Cd3ZnTeSSe2 (Pm)

This crystal was modelled from Cd3ZnS2Se2 (Pm; itself made from CdS by substitution) by making a 1 + 1 superlattice of S and Te (001) planes (on the ordered crystal's own axes).

How was it computed?
PBEsol: plane-wave DFT (GPAW), gave the structure
HSE06@PBE: hybrid DFT (GPAW), at the PBEsol geometry
PET-OMAD-S+D3(BJ): machine-learned potential, relaxed for itself

Computing times, on virtual CPUs of a shared server
Method | k-points | One run
PBEsol (GPAW) | 6×4×4 | 2.6 min on 2 CPUs
mBJ (VASP) | 6×4×4 | not given
HSE06@PBE (GPAW) | 4×2×2 | 2.3 min on 2 CPUs
PET-OMAD-S+D3(BJ) | n/a | under 1 s on 1 CPU
One run is the wall time to compute the 8-atom cell from scratch, at fixed geometry with those k-points, plus any analysis of its bands, orbitals and charges, which differs between methods.

Spin-orbit coupling is left out of the properties listed below, though the crystal holds Te. The formation energy's elemental references include the S8 molecule.

Where are the atoms?
{"space_group": "Pm (No. 6)", "abc_angstrom": [6.939, 4.254, 7.316], "angles": [90, 90.41, 90], "sites": [["Te", "1b", 0.1187, 0.5, 0.1803], ["S", "1a", 0.1138, 0, 0.6556], ["Zn", "1a", 0.9998, 0, 0.3564], ["Se", "1b", 0.617, 0.5, 0.8247], ["Se", "1a", 0.6474, 0, 0.3401], ["Cd", "1b", 0.5198, 0.5, 0.1694], ["Cd", "1b", 0.9968, 0.5, 0.8135], ["Cd", "1a", 0.4788, 0, 0.6599]]}

What does the calculation predict?
Method | Band gap (eV) | Formation energy (eV/atom) | Volume per atom (Å³) | Bulk modulus (GPa)
PBEsol | 0.67 | −0.549 | 26.99 | n/a
HSE06@PBE | 1.60 | n/a | n/a | n/a
PET-OMAD-S+D3(BJ) | n/a | −0.492 | 26.25 | 57

In PBEsol the gap is direct; the valence edge is mainly Te p and Se p. mBJ in the program VASP disagrees on the band gap, giving 2.07 eV.

What is known of its stability?
At 0 K, PBEsol finds no imaginary vibration at the zone centre.